Relaxed structures: Y2ZnIn

The outermost plane of In on both faces of a (110) film of Y2ZnIn was replaced by Al, Sn or Pb. The film has 16 atoms in its cell. They relaxed, at the in-plane lattice that an earlier step gave it.

A (110) film of Y2ZnIn, about 10 Å thick, relaxed in PBEsol:
16
Lattice="7.3428 0 0 0 5.0722 0 0 0 20.5996" pbc="T T F"
In 3.671 0 6.493
Y 1.74 2.536 6.45
Y 5.603 2.536 6.45
Zn 0 0 6.61
Zn 0 2.536 8.966
In 3.671 2.536 8.995
Y 1.703 0 9.099
Y 5.64 0 9.099
Y 1.703 2.536 11.501
Y 5.64 2.536 11.501
Zn 0 0 11.634
In 3.671 0 11.605
Zn 0 2.536 13.99
Y 1.74 0 14.15
Y 5.603 0 14.15
In 3.671 2.536 14.106

A (110) film of Y2ZnIn, about 10 Å thick, with Al for the outermost In, relaxed in PBEsol:
16
Lattice="7.3428 0 0 0 5.0722 0 0 0 20.6994" pbc="T T F"
Y 1.777 2.536 6.505
Y 5.566 2.536 6.505
Zn 0 0 6.668
Al 3.671 0 6.681
Zn 0 2.536 9.009
In 3.671 2.536 9.038
Y 1.71 0 9.14
Y 5.633 0 9.14
Y 1.71 2.536 11.559
Y 5.633 2.536 11.559
Zn 0 0 11.691
In 3.671 0 11.661
Zn 0 2.536 14.032
Al 3.671 2.536 14.018
Y 1.777 0 14.194
Y 5.566 0 14.194

A (110) film of Y2ZnIn, about 10 Å thick, with Sn for the outermost In, relaxed in PBEsol:
16
Lattice="7.3428 0 0 0 5.0722 0 0 0 20.6994" pbc="T T F"
Sn 3.671 0 6.538
Y 1.773 2.536 6.506
Y 5.569 2.536 6.506
Zn 0 0 6.63
Zn 0 2.536 8.985
Y 1.687 0 9.131
Y 5.656 0 9.131
In 3.671 2.536 9.119
In 3.671 0 11.58
Y 1.687 2.536 11.568
Y 5.656 2.536 11.568
Zn 0 0 11.714
Zn 0 2.536 14.069
Y 1.773 0 14.193
Y 5.569 0 14.193
Sn 3.671 2.536 14.161

A (110) film of Y2ZnIn, about 10 Å thick, with Pb for the outermost In, relaxed in PBEsol:
16
Lattice="7.3428 0 0 0 5.0722 0 0 0 20.6994" pbc="T T F"
Pb 3.671 0 6.436
Y 1.747 2.536 6.513
Y 5.596 2.536 6.513
Zn 0 0 6.632
Zn 0 2.536 9.004
Y 1.689 0 9.129
Y 5.654 0 9.129
In 3.671 2.536 9.112
In 3.671 0 11.588
Y 1.689 2.536 11.57
Y 5.654 2.536 11.57
Zn 0 0 11.695
Zn 0 2.536 14.067
Y 1.747 0 14.186
Y 5.596 0 14.186
Pb 3.671 2.536 14.263
